Crystal record: BiSb5Te8 (Immm)

BiSb5Te8 was built from Bi3Te4 (Cmmm) by replacing 83.3% of the Bi by Sb in an ordered pattern.

Structure relaxed by r2SCAN in our DFT code. Relaxed separately: PBEsol (our DFT code) and the machine-learned potential MACE-MPA-0.

Computing times, on virtual CPUs of a shared AMD EPYC server
Method | k-points | One run
r2SCAN (our DFT code) | 5×5×5 | 1.7 min on 2 CPUs
r2SCAN (VASP) | 5×5×5 | not given
PBEsol (our DFT code) | 5×5×5 | 2.2 min on 1 CPU
MVS (VASP) | 5×5×5 | not given
HSE06 (our DFT code) | 5×5×5 | 63 s on 16 CPUs
MACE-MPA-0 | n/a | under 1 s on 1 CPU
One run is the wall time to compute the 14-atom cell from scratch, at fixed geometry with those k-points, plus any analysis of its bands, orbitals and charges, which differs between methods.

The density of states is a broadened average over interpolated bands, and can be 20% or more from the value at the Fermi level itself. The k-mesh alone can make changes of about 3% in the density of states, so its trend here is hardly resolved.

{"space_group": "Immm (No. 71)", "abc_angstrom": [8.769, 8.865, 12.259], "angles": [90, 90, 90], "sites": [["Te", "8n", 0.2452, 0.2506, 0], ["Te", "4j", 0, 0.5, 0.2425], ["Te", "4i", 0, 0, 0.254], ["Sb", "2a", 0, 0, 0], ["Bi", "2b", 0.5, 0, 0], ["Sb", "8k", 0.25, 0.25, 0.25]]}

Property | r2SCAN | PBEsol | MACE-MPA-0
Formation energy (eV/atom) | −0.086 | −0.081 | −0.138
Volume per atom (Å³) | 34.03 | 32.78 | 34.48
Bulk modulus (GPa) | n/a | n/a | 31
Density of states within 0.4 eV of E_F (states/eV per atom) | 0.36 | 0.37 | n/a

It has no band gap in r2SCAN, and the states at the Fermi level are mainly Sb p and Te p. It has none in HSE06 either.

At 0 K, MACE-MPA-0 finds it unstable, with imaginary vibration at the zone centre (down to 77i cm⁻¹). Its r2SCAN energy of mixing from Bi3Te4 and Sb3Te4 in the Cmmm structure is −5 meV/atom.